Tetragonal NaAgSe from first principles

This crystal was derived from NaAgO (I-4m2) by replacing O by Se.

The geometry is from r2SCAN (VASP, 520 eV cutoff) under symmetry constraints. Single-point runs followed with the hybrid HSE06@PBE (GPAW). Values from PBE (VASP) follow a separate relaxation.

Computing times, on virtual CPUs of a shared server
Method | k-points | One run
r2SCAN (VASP) | 5×5×5 | not given
r2SCAN (GPAW) | 5×5×5 | 33 min on 8 CPUs
PBE (VASP) | 5×5×5 | not given
LAK (VASP) | 5×5×5 | not given
HSE06@PBE (GPAW) | 3×3×3 | 6.7 min on 8 CPUs
One run is the wall time to compute the 12-atom cell from scratch, at fixed geometry with those k-points, plus any analysis of its bands, orbitals and charges, which differs between methods.

The HSE06@PBE k-mesh misses a band edge, which was reached by a step of 0.14 eV along the r2SCAN bands.

The crystal is tetragonal (I4/mmm). Its primitive cell in POSCAR format:
NaAgSe
1.0
2.8494 -5.7371 5.7371
2.8494 5.7371 -5.7371
-2.8494 5.7371 5.7371
Se Na Ag
4 4 4
Direct
0.25 0.0528 0.8028
0.25 0.4472 0.1972
0.9472 0.75 0.1972
0.5528 0.75 0.8028
0.75 0.9188 0.1688
0.75 0.5812 0.8312
0.0812 0.25 0.8312
0.4188 0.25 0.1688
0.396 0.604 0.5
0.104 0.896 0.5
0.396 0.896 0.7919
0.104 0.604 0.2081

Na has 4 Se at 2.87 to 2.98 Å.

At 0 K, PBE finds almost no stiffness against one strain.

Property | r2SCAN | HSE06@PBE | PBE
Band gap (eV) | 1.90 | 2.43 | 1.50
Formation energy (eV/atom) | −0.661 | n/a | −0.587
Volume per atom (Å³) | 31.26 | n/a | 32.50
Harmonic-mean electron mass (m_e) | 0.378 | n/a | 0.353
Harmonic-mean hole mass (m_e) | 0.96 | n/a | 1.00
Highest TO phonon at Γ (cm⁻¹) | n/a | n/a | 237

In r2SCAN the gap is indirect; the valence edge is mainly Se p and Ag d; the conduction edge is mainly Ag d and Se s.